Relaxed structures: Cd2SeTe

In Cd2SeTe, every Cd atom was replaced by Mn, Zn or Hg. Each began in the structure of Cd2SeTe, and the atoms and the lattice relaxed within its symmetry.

Cd2SeTe (P3m1), relaxed in PBEsol (SIESTA):
{"group": "P3m1", "cell": {"a": 4.431, "c": 7.236}, "sites": [["Cd", "1b", "1/3", "2/3", 0.0164], ["Cd", "1c", "2/3", "1/3", 0.4831], ["Se", "1b", "1/3", "2/3", 0.379], ["Te", "1c", "2/3", "1/3", 0.8715]]}

Hg2SeTe (P3m1), relaxed in PBEsol (SIESTA):
{"group": "P3m1", "cell": {"a": 4.468, "c": 7.171}, "sites": [["Hg", "1b", "1/3", "2/3", 0.0102], ["Hg", "1c", "2/3", "1/3", 0.4839], ["Se", "1b", "1/3", "2/3", 0.3804], ["Te", "1c", "2/3", "1/3", 0.8756]]}

Hg2SeTe (P3m1), held on the lattice of Cd2SeTe, relaxed in PBE (VASP):
{"group": "P3m1", "cell": {"a": 4.537, "c": 7.425}, "sites": [["Hg", "1b", "1/3", "2/3", 0.0137], ["Hg", "1c", "2/3", "1/3", 0.4872], ["Se", "1b", "1/3", "2/3", 0.3767], ["Te", "1c", "2/3", "1/3", 0.8724]]}

Hg2SeTe (P3m1), held on the lattice of Cd2SeTe, relaxed in PBEsol (SIESTA):
{"group": "P3m1", "cell": {"a": 4.431, "c": 7.235}, "sites": [["Hg", "1b", "1/3", "2/3", 0.0125], ["Hg", "1c", "2/3", "1/3", 0.4858], ["Se", "1b", "1/3", "2/3", 0.3784], ["Te", "1c", "2/3", "1/3", 0.8734]]}
